SnGeSi2O8 (R3m)

The starting structure is that of SiO2 (Fd-3m), with 1/4 of the Si replaced by Sn and 1/4 of the Si replaced by Ge in one ordered arrangement.

Method
PBE: plane-wave DFT (VASP), gave the structure
HSE06@PBE: hybrid DFT (GPAW), at the PBE geometry
MACE-MPA-0: machine-learned potential, relaxed for itself

Computing times, on virtual CPUs of a shared server
Method | k-points | One run
PBE (VASP) | 5×5×5 | not given
HSE06@PBE (GPAW) | 3×3×3 | 8.2 min on 4 CPUs
MACE-MPA-0 | n/a | under 1 s on 1 CPU
One run is the wall time to compute the 12-atom cell from scratch, at fixed geometry with those k-points, plus any analysis of its bands, orbitals and charges, which differs between methods.

A machine-learned potential finds that this structure, once disturbed, distorts and gains at least 79 meV per atom.

Structure
The crystal is trigonal, R3m (No. 160, hexagonal axes), with a = 5.594 Å, c = 27.788 Å. Its sites are O 3a (0, 0, 0.3211), 9b (0.3562, 0.1781, 0.2238), 3a (0, 0, 0.8123), 9b (0.0117, 0.5058, 0.0643); Si 3a (0, 0, 0.8706), 3a (0, 0, 0.3795); Ge 3a (0, 0, 0.7502); Sn 3a (0, 0, 0.2521). Si has 4 O at 1.60 to 1.64 Å; Sn has 4 O at 1.90 to 1.92 Å; Ge has 4 O at 1.72 to 1.76 Å.

Stability
At 0 K, MACE-MPA-0 finds it unstable, with imaginary vibration at the zone centre (down to 187i cm⁻¹).

Properties
Property | PBE | HSE06@PBE | MACE-MPA-0
Band gap (eV) | 3.00 | 4.94 | n/a
Formation energy (eV/atom) | −2.044 | n/a | −2.204
Volume per atom (Å³) | 20.92 | n/a | 20.94
Harmonic-mean electron mass (m_e) | 0.511 | n/a | n/a

In PBE the gap is direct; the valence edge is mainly O p.